Relaxed structures: Ti2PbN

In Ti2PbN, a fraction x of the Pb atoms was replaced by Si. Every composition used one cell of 16 atoms with 4 of these sites, and the atoms and the lattice relaxed.

Ti2PbN (R-3m), relaxed in r2SCAN+rVV10:
{"group": "R-3m", "cell": {"a": 3.214, "c": 20.308}, "sites": [["N", "3b", 0, 0, 0.5], ["Pb", "3a", 0, 0, 0], ["Ti", "6c", 0, 0, 0.2153]]}

Ti2PbN (R-3m), relaxed in HISS:
{"group": "R-3m", "cell": {"a": 3.198, "c": 20.295}, "sites": [["N", "3b", 0, 0, 0.5], ["Pb", "3a", 0, 0, 0], ["Ti", "6c", 0, 0, 0.2141]]}

Ti8Pb3SiN4 (R-3m), relaxed in PBEsol:
{"group": "R-3m", "cell": {"a": 6.305, "c": 19.963}, "sites": [["N", "3b", 0, 0, 0.5], ["N", "9d", 0, 0.5, 0.5], ["Pb", "9e", 0, 0.5, 0], ["Si", "3a", 0, 0, 0], ["Ti", "6c", 0, 0, 0.2159], ["Ti", "18h", 0.0042, 0.5021, 0.7823]]}

Ti8Pb3SiN4 (R-3m), relaxed in HSE06:
{"group": "R-3m", "cell": {"a": 6.331, "c": 19.992}, "sites": [["N", "3b", 0, 0, 0.5], ["N", "9d", 0, 0.5, 0.5], ["Pb", "9e", 0, 0.5, 0], ["Si", "3a", 0, 0, 0], ["Ti", "6c", 0, 0, 0.2151], ["Ti", "18h", 0.0044, 0.5022, 0.7829]]}

Ti8Pb3SiN4 (R-3m), relaxed in HISS:
{"group": "R-3m", "cell": {"a": 6.311, "c": 19.904}, "sites": [["N", "3b", 0, 0, 0.5], ["N", "9d", 0, 0.5, 0.5], ["Pb", "9e", 0, 0.5, 0], ["Si", "3a", 0, 0, 0], ["Ti", "6c", 0, 0, 0.215], ["Ti", "18h", 0.0047, 0.5024, 0.7829]]}

Ti4PbSiN2 (P2/m), relaxed in r2SCAN+rVV10 (doubtful: the cells may differ in a second way, such as a distortion that only some of them made, so their differences needn't come from the stated change):
{"group": "P2/m", "cell": {"a": 5.326, "b": 3.031, "c": 7.282, "beta": 110.56}, "sites": [["N", "1c", 0, 0, 0.5], ["N", "1h", 0.5, 0.5, 0.5], ["Pb", "1e", 0.5, 0.5, 0], ["Si", "1a", 0, 0, 0], ["Ti", "2m", 0.4031, 0, 0.6539], ["Ti", "2n", 0.0855, 0.5, 0.3207]]}

Ti8PbSi3N4 (R-3m), unstable to distortion according to a learned potential, relaxed in PBEsol:
{"group": "R-3m", "cell": {"a": 6.008, "c": 19.801}, "sites": [["N", "3a", 0, 0, 0], ["N", "9e", 0, 0.5, 0], ["Pb", "3b", 0, 0, 0.5], ["Si", "9d", 0, 0.5, 0.5], ["Ti", "6c", 0, 0, 0.274], ["Ti", "18h", 0.0048, 0.5024, 0.7228]]}

Ti8PbSi3N4 (R-3m), unstable to distortion according to a learned potential, relaxed in HSE06:
{"group": "R-3m", "cell": {"a": 6.015, "c": 19.862}, "sites": [["N", "3a", 0, 0, 0], ["N", "9e", 0, 0.5, 0], ["Pb", "3b", 0, 0, 0.5], ["Si", "9d", 0, 0.5, 0.5], ["Ti", "6c", 0, 0, 0.2738], ["Ti", "18h", 0.005, 0.5025, 0.7225]]}

Ti8PbSi3N4 (R-3m), unstable to distortion according to a learned potential, relaxed in HISS:
{"group": "R-3m", "cell": {"a": 5.992, "c": 19.791}, "sites": [["N", "3a", 0, 0, 0], ["N", "9e", 0, 0.5, 0], ["Pb", "3b", 0, 0, 0.5], ["Si", "9d", 0, 0.5, 0.5], ["Ti", "6c", 0, 0, 0.2734], ["Ti", "18h", 0.005, 0.5025, 0.7226]]}

Ti2SiN (R-3m), relaxed in r2SCAN+rVV10:
{"group": "R-3m", "cell": {"a": 2.973, "c": 19.497}, "sites": [["N", "3b", 0, 0, 0.5], ["Si", "3a", 0, 0, 0], ["Ti", "6c", 0, 0, 0.226]]}

Ti2SiN (R-3m), relaxed in HSE06:
{"group": "R-3m", "cell": {"a": 2.96, "c": 19.519}, "sites": [["N", "3b", 0, 0, 0.5], ["Si", "3a", 0, 0, 0], ["Ti", "6c", 0, 0, 0.2255]]}

Ti2SiN (R-3m), relaxed in HISS:
{"group": "R-3m", "cell": {"a": 2.946, "c": 19.473}, "sites": [["N", "3b", 0, 0, 0.5], ["Si", "3a", 0, 0, 0], ["Ti", "6c", 0, 0, 0.2255]]}
